Crystal record: Ag5AuCu2 (I4/mmm)

This crystal was modelled from Pd5AuCu2 (I4/mmm) by replacing Pd by Ag.

How was it computed?
r2SCAN: meta-GGA DFT (our DFT code), gave the structure
PBEsol: plane-wave DFT (our DFT code), relaxed for itself
MACE-MPA-0: machine-learned potential, relaxed for itself

Computing times, on virtual CPUs of a shared AMD EPYC server
Method | k-points | One run
r2SCAN (our DFT code) | 10×10×10 | 1.8 min on 1 CPU
PBEsol (our DFT code) | 10×10×10 | 69 s on 1 CPU
rMS-RPBEl (VASP) | 10×10×10 | not given
r2SCAN+SOC (our DFT code) | 10×10×10 | 74 s on 4 CPUs
HSE06 (our DFT code) | 8×8×8 | 50 s on 12 CPUs
HSE12s (our DFT code) | 8×8×8 | 52 s on 12 CPUs
MACE-MPA-0 | n/a | under 1 s on 1 CPU
One run is the wall time to compute the 8-atom cell from scratch, at fixed geometry with those k-points, plus any analysis of its bands, orbitals and charges, which differs between methods.

The resistivity is only the part that phonons cause in a perfect, ordered crystal, by the Boltzmann equation with harmonic phonons and no thermal expansion. In tests, half of 74 compounds measured 1.1 to 2 times r2SCAN's value, or 1.2 to 2.1 times PBEsol's, in part from their defects. A quarter measured more, carbides often several times as much, and a few about a third less than was computed. Spin-orbit coupling is left out, and can matter with Au: in tests with Ta, W, Re, Ir and Pt, leaving it out put the resistivity 4 to 36% low. The mean over directions is the inverse of the mean conductivity, and is near a polycrystal's value.

Where are the atoms?
The crystal is tetragonal, I4/mmm (No. 139), with a = 5.617 Å, c = 8.074 Å. Its sites are Cu 4c (0, 1/2, 0); Ag 2a (0, 0, 0), 8f (1/4, 1/4, 1/4); Au 2b (0, 0, 1/2).

What is known of its stability?
At 0 K, r2SCAN finds no imaginary vibration in a supercell of 64 atoms. In r2SCAN it is unstable against its elements.

What does the calculation predict?
Method | Formation energy (eV/atom) | Volume per atom (Å³) | Resistivity from phonons at 300 K (mean over directions), in μΩ cm | Bulk modulus (GPa)
r2SCAN | 0.049 | 15.92 | 3.21 | n/a
PBEsol | 0.042 | 15.44 | 2.98 | 135
MACE-MPA-0 | 0.047 | 16.59 | n/a | 96

It has no band gap in r2SCAN. It has none in HSE06 or HSE12s either.